Relaxed structures: CuInS2

In CuInS2, every Cu atom was replaced by Li or Ag. Each began in the structure of CuInS2, and the atoms and the lattice relaxed within its symmetry.

CuInS2 (R3m), relaxed in PBEsol:
{"group": "R3m", "cell": {"a": 3.883, "c": 19.052}, "sites": [["Cu", "3a", 0, 0, 0.0009], ["In", "3a", 0, 0, 0.5193], ["S", "3a", 0, 0, 0.124], ["S", "3a", 0, 0, 0.6455]]}

LiInS2 (R3m), relaxed in PBEsol:
{"group": "R3m", "cell": {"a": 3.971, "c": 19.664}, "sites": [["In", "3a", 0, 0, 0.5201], ["Li", "3a", 0, 0, 0], ["S", "3a", 0, 0, 0.1301], ["S", "3a", 0, 0, 0.6395]]}

LiInS2 (R3m), relaxed in r2SCAN:
{"group": "R3m", "cell": {"a": 3.995, "c": 19.859}, "sites": [["In", "3a", 0, 0, 0.48], ["Li", "3a", 0, 0, 0.9997], ["S", "3a", 0, 0, 0.3616], ["S", "3a", 0, 0, 0.869]]}

AgInS2 (R3m), relaxed in PBEsol:
{"group": "R3m", "cell": {"a": 4.112, "c": 19.717}, "sites": [["Ag", "3a", 0, 0, 0.9997], ["In", "3a", 0, 0, 0.4825], ["S", "3a", 0, 0, 0.3611], ["S", "3a", 0, 0, 0.867]]}

AgInS2 (R3m), relaxed in r2SCAN:
{"group": "R3m", "cell": {"a": 4.146, "c": 20.049}, "sites": [["Ag", "3a", 0, 0, 0.0009], ["In", "3a", 0, 0, 0.5176], ["S", "3a", 0, 0, 0.1346], ["S", "3a", 0, 0, 0.6366]]}
